Relaxed structures: Sc3YB2N6

Biaxial strain was applied to Sc3YB2N6 in the (100) plane. Positive strain is tensile. Indices refer to the conventional cell of the ordered crystal (Cm). The atoms and the rest of the lattice relaxed, so that the only stress is the imposed one.

Sc3YB2N6 (Cm), -1% biaxial strain in the (100) plane, relaxed in PBEsol (VASP):
{"group": "Cm", "cell": {"a": 12.236, "b": 3.598, "c": 7.951, "beta": 102.1}, "sites": [["B", "2a", 0.2039, 0.5, 0.2709], ["B", "2a", 0.3683, 0, 0.8723], ["N", "2a", 0.0617, 0, 0.763], ["N", "2a", 0.1906, 0.5, 0.4348], ["N", "2a", 0.2241, 0.5, 0.1118], ["N", "2a", 0.3073, 0, 0.7135], ["N", "2a", 0.4428, 0, 0.0248], ["N", "2a", 0.4677, 0.5, 0.3904], ["Sc", "2a", 0.0891, 0.5, 0.9025], ["Sc", "2a", 0.1255, 0, 0.5308], ["Sc", "2a", 0.3999, 0.5, 0.1509], ["Y", "2a", 0.3791, 0.5, 0.5942]]}

Sc3YB2N6 (Cm), -2% biaxial strain in the (100) plane, relaxed in PBEsol (VASP):
{"group": "Cm", "cell": {"a": 12.302, "b": 3.562, "c": 7.871, "beta": 101.67}, "sites": [["B", "2a", 0.2047, 0.5, 0.2698], ["B", "2a", 0.3684, 0, 0.8735], ["N", "2a", 0.0602, 0, 0.7624], ["N", "2a", 0.1913, 0.5, 0.4351], ["N", "2a", 0.2254, 0.5, 0.1095], ["N", "2a", 0.3052, 0, 0.716], ["N", "2a", 0.4441, 0, 0.0248], ["N", "2a", 0.4681, 0.5, 0.3905], ["Sc", "2a", 0.0895, 0.5, 0.903], ["Sc", "2a", 0.1247, 0, 0.5303], ["Sc", "2a", 0.4, 0.5, 0.1504], ["Y", "2a", 0.3785, 0.5, 0.5948]]}

Sc3YB2N6 (Cm), -3% biaxial strain in the (100) plane, relaxed in PBEsol (VASP):
{"group": "Cm", "cell": {"a": 12.37, "b": 3.526, "c": 7.791, "beta": 101.27}, "sites": [["B", "2a", 0.2056, 0.5, 0.2686], ["B", "2a", 0.3682, 0, 0.8746], ["N", "2a", 0.0588, 0, 0.762], ["N", "2a", 0.1921, 0.5, 0.4355], ["N", "2a", 0.2266, 0.5, 0.107], ["N", "2a", 0.3033, 0, 0.7183], ["N", "2a", 0.4451, 0, 0.0246], ["N", "2a", 0.4685, 0.5, 0.3906], ["Sc", "2a", 0.0898, 0.5, 0.9037], ["Sc", "2a", 0.124, 0, 0.5299], ["Sc", "2a", 0.3999, 0.5, 0.1499], ["Y", "2a", 0.3781, 0.5, 0.5954]]}

Sc3YB2N6 (Cm), -3% biaxial strain in the (100) plane, other dimensions held, relaxed in PBEsol (VASP):
{"group": "Cm", "cell": {"a": 12.158, "b": 3.526, "c": 7.791, "beta": 102.2}, "sites": [["B", "2a", 0.2055, 0.5, 0.268], ["B", "2a", 0.3684, 0, 0.8758], ["N", "2a", 0.0593, 0, 0.7619], ["N", "2a", 0.1894, 0.5, 0.4329], ["N", "2a", 0.2277, 0.5, 0.1076], ["N", "2a", 0.3017, 0, 0.7183], ["N", "2a", 0.4476, 0, 0.0264], ["N", "2a", 0.4662, 0.5, 0.3919], ["Sc", "2a", 0.0909, 0.5, 0.9015], ["Sc", "2a", 0.1243, 0, 0.5305], ["Sc", "2a", 0.402, 0.5, 0.1492], ["Y", "2a", 0.377, 0.5, 0.596]]}
